Monoclinic RbAgS3 from first principles

The starting structure is a calculated one from the Alexandria database (agm002311171).

HSE06: hybrid DFT (our DFT code), gave the structure
r2SCAN: meta-GGA DFT (our DFT code), relaxed for itself
r2SCAN+SOC: meta-GGA DFT (our DFT code), at the HSE06 geometry
PET-OMat-S: machine-learned potential, relaxed for itself

Computing times, on virtual CPUs of a shared AMD EPYC server
Method | k-points | One run
HSE06 (our DFT code) | 5×5×4 | 56 s on 4 CPUs
r2SCAN (our DFT code) | 5×5×4 | 90 s on 1 CPU
r2SCAN+SOC (our DFT code) | 5×5×4 | 89 s on 2 CPUs
rMS-RPBEl (VASP) | 5×5×4 | not given
HISS (our DFT code) | 3×3×2 | 62 s on 1 CPU
PET-OMat-S | n/a | under 1 s on 1 CPU
One run is the wall time to compute the 10-atom cell from scratch, at fixed geometry with those k-points, plus any analysis of its bands, orbitals and charges, which differs between methods.

The formation energy's elemental references include the S8 molecule.

The crystal is monoclinic, C2/c (No. 15), with a = 6.333 Å, b = 12.821 Å, c = 7.591 Å, β = 106.3°. Its sites are S 4e (0, 0.1776, 1/4), 8f (0.241, 0.0837, 0.420); Rb 4e (0, 0.1479, 3/4); Ag 4e (0, 0.5634, 1/4).

At 0 K, PBEsol in our DFT code finds no imaginary vibration at the zone centre, though PET-OMat-S finds almost no stiffness against one strain.

Property | Method and value
Band gap (eV) | HSE06 gives 2.35, r2SCAN gives 1.38, r2SCAN+SOC gives 1.65
Formation energy (eV/atom) | HSE06 gives −0.470, r2SCAN gives −0.527, PET-OMat-S gives −0.428
Volume per atom (Å³) | HSE06 gives 29.58, r2SCAN gives 27.22, PET-OMat-S gives 28.97
Harmonic-mean electron mass (m_e) | r2SCAN gives 0.494, r2SCAN+SOC gives 0.580
Harmonic-mean hole mass (m_e) | r2SCAN gives 1.69, r2SCAN+SOC gives 2.49
Highest TO phonon at Γ (cm⁻¹) | PET-OMat-S gives 413

In HSE06 the gap is indirect.